Crystal record: LiCo3Fe3Si3Ge (R3m)

LiCo3Fe3Si3Ge was built from LiCo3Fe3Ge4 (R3m; itself made from LiFe6Ge4 by substitution) by replacing 75% of the Ge by Si in an ordered pattern.

Method
We optimised the atoms and lattice with plane-wave PBE in VASP, keeping the symmetry. We then ran rSCAN (VASP) on the result. For comparison we relaxed it with the machine-learned potential PET-OMat-S.

Computing times, on virtual CPUs of a shared server
Method | k-points | One run
PBE (VASP) | 8×8×8 | 3.5 min on 6 CPUs
rSCAN (VASP) | 8×8×8 | 13 min on 8 CPUs
PET-OMat-S | n/a | under 1 s on 1 CPU
One run is the wall time to compute the 11-atom cell from scratch, at fixed geometry with those k-points, plus any analysis of its bands, orbitals and charges, which differs between methods.

The density of states is a broadened average over interpolated bands, and can be 20% or more from the value at the Fermi level itself. The spins were started parallel, and another order may lie lower.

Structure
The crystal is trigonal, R3m (No. 160, hexagonal axes), with a = 4.905 Å, c = 18.766 Å. Its sites are Li 3a (0, 0, 0.9964); Fe 9b (0.1679, 0.3359, 0.2302); Co 9b (0.0093, 0.5047, 0.1043); Si 3a (0, 0, 0.8670), 3a (0, 0, 0.3351), 3a (0, 0, 0.1266); Ge 3a (0, 0, 0.6715).

Stability
At 0 K, PET-OMat-S finds it unstable, with imaginary vibration at the zone centre (down to 70i cm⁻¹). Its PBE energy of mixing from LiCo3Fe3Ge4 and LiCo3Fe3Si4 in the R3m structure is +4 meV/atom.

Properties
Property | PBE | PET-OMat-S | rSCAN
Formation energy (eV/atom) | −0.341 | −0.328 | n/a
Spin moment per atom (μB) | 0.53 | n/a | 0.63
Volume per atom (Å³) | 11.85 | 11.81 | n/a
Bulk modulus (GPa) | n/a | 169 | n/a
Density of states within 0.4 eV of E_F (states/eV per atom) | 0.76 | n/a | 0.59

It has no band gap in PBE, and the states at the Fermi level are mainly Co d and Fe d.